Relaxed structures: InP

In InP, every P atom was replaced by N, As or Sb. Each began in the structure of InP, and the atoms and the lattice relaxed within its symmetry.

InN (P63mc), relaxed in LDA (VASP):
{"group": "P6_3mc", "cell": {"a": 3.508, "c": 5.67}, "sites": [["In", "2b", "1/3", "2/3", 0.9982], ["N", "2b", "1/3", "2/3", 0.3768]]}

InAs (P63mc), held on the lattice of InP, relaxed in LDA (VASP):
{"group": "P6_3mc", "cell": {"a": 4.115, "c": 6.758}, "sites": [["As", "2b", "1/3", "2/3", 0.3745], ["In", "2b", "1/3", "2/3", 0.0005]]}
